Crystal record: FeAuSb4 (P21/c)

The starting structure is a calculated one from the Alexandria database (agm005886464).

How was it computed?
Structure relaxed by PBEsol in our DFT code. Also run on that structure: the hybrid HSE06 (our DFT code). Relaxed separately: the machine-learned potential MACE-MPA-0 and r2SCAN (our DFT code).

Computing times, on virtual CPUs of a shared AMD EPYC server
Method | k-points | One run
PBEsol (our DFT code) | 5×5×5 | 81 s on 1 CPU
r2SCAN (our DFT code) | 5×5×5 | 72 s on 1 CPU
MS0 (VASP) | 5×5×5 | not given
HSE06 (our DFT code) | 5×5×5 | 2.4 min on 8 CPUs
HSE12 (our DFT code) | 5×5×5 | 73 s on 8 CPUs
MACE-MPA-0 | n/a | under 1 s on 1 CPU
One run is the wall time to compute the 12-atom cell from scratch, at fixed geometry with those k-points, plus any analysis of its bands, orbitals and charges, which differs between methods.

The properties listed below are for a state with no moment on Fe. HSE06 tends to make a metal's bands too wide and its moments too large, so a GGA is often nearer to measurement. The density of states is a broadened average over interpolated bands, and can be 20% or more from the value at the Fermi level itself.

Where are the atoms?
data_FeAuSb4
_symmetry_space_group_name_H-M 'P21/c'
_symmetry_Int_Tables_number 14
_cell_length_a 6.393
_cell_length_b 6.405
_cell_length_c 6.449
_cell_angle_alpha 90
_cell_angle_beta 92.94
_cell_angle_gamma 90
loop_
_atom_site_label
_atom_site_fract_x
_atom_site_fract_y
_atom_site_fract_z
Fe1 0 0 0
Sb1 0.0906 0.3562 0.1495
Sb2 0.3563 0.8796 0.1093
Au1 0.5 0 0.5

What is known of its stability?
At 0 K, PBEsol finds no imaginary vibration at the zone centre.

What does the calculation predict?
Property | PBEsol | HSE06 | MACE-MPA-0 | r2SCAN
Formation energy (eV/atom) | −0.070 | n/a | −0.031 | 0.066
Volume per atom (Å³) | 21.97 | n/a | 22.89 | 22.64
Bulk modulus (GPa) | 94 | n/a | 64 | 85
Density of states within 0.4 eV of E_F (states/eV per atom) | 0.61 | 0.37 | n/a | 0.50
Shear modulus (GPa) | 37 | n/a | 25 | 40
Debye temperature from elasticity (K) | 236 | n/a | 195 | 247
Highest phonon at Γ (cm⁻¹) | 283 | n/a | 225 | 269

It has no band gap in PBEsol, and the states at the Fermi level are mainly Sb p and Fe d. It has none in HSE06 or HSE12 either.